Crystal record: BaCaMoWO8 (I-4)

This crystal was built from BaCaW2O8 (I-4; itself made from CaWO4 by substitution) by replacing 50% of the W by Mo in an ordered pattern.

We optimised the atoms and lattice with plane-wave PBEsol in ABINIT, keeping the symmetry. We then ran r2SCAN (VASP) and LDA (GPAW) on the result. For comparison we relaxed it with the machine-learned potential PET-OMat-S.

Computing times, on virtual CPUs of a shared server
Method | k-points | One run
PBEsol (ABINIT) | 5×5×5 | 5.7 min on 16 CPUs
LDA (GPAW) | 5×5×5 | not given
r2SCAN (VASP) | 5×5×5 | not given
PBEsol0 (VASP) | 3×3×3 | not given
PET-OMat-S | n/a | under 1 s on 1 CPU
One run is the wall time to compute the 12-atom cell from scratch, at fixed geometry with those k-points, plus any analysis of its bands, orbitals and charges, which differs between methods.

Spin-orbit coupling is left out of the properties listed below, though the crystal holds W.

The crystal is tetragonal (I-4). Its primitive cell in fractional coordinates:
a, b, c = 5.436, 5.436, 7.076 Å; α, β, γ = 112.59°, 67.41°, 90°
O 0.9634 0.156 0.8287
O 0.2078 0.6727 0.8287
O 0.8262 0.6006 0.6584
O 0.5154 0.0578 0.6584
O 0.6006 0.5154 0.3416
O 0.0578 0.8262 0.3416
O 0.156 0.2078 0.1713
O 0.6727 0.9634 0.1713
Ca 0.25 0.25 0.5
Ba 0.5 0.5 0
Mo 0.75 0.75 0.5
W 0 0 0

Ba has 8 O at 2.65 to 2.69 Å; Ca has 8 O at 2.50 to 2.56 Å; Mo has 4 O at 1.77 Å.

Property | Method and value
Band gap (eV) | r2SCAN gives 4.11, LDA gives 3.61
Formation energy (eV/atom) | PBEsol gives −2.617
Volume per atom (Å³) | PBEsol gives 14.63, PET-OMat-S gives 15.56
Bulk modulus (GPa) | PET-OMat-S gives 61
Harmonic-mean electron mass (m_e) | r2SCAN gives 2.574, LDA gives 2.240

At 0 K, PET-OMat-S finds no imaginary vibration in a supercell of 48 atoms.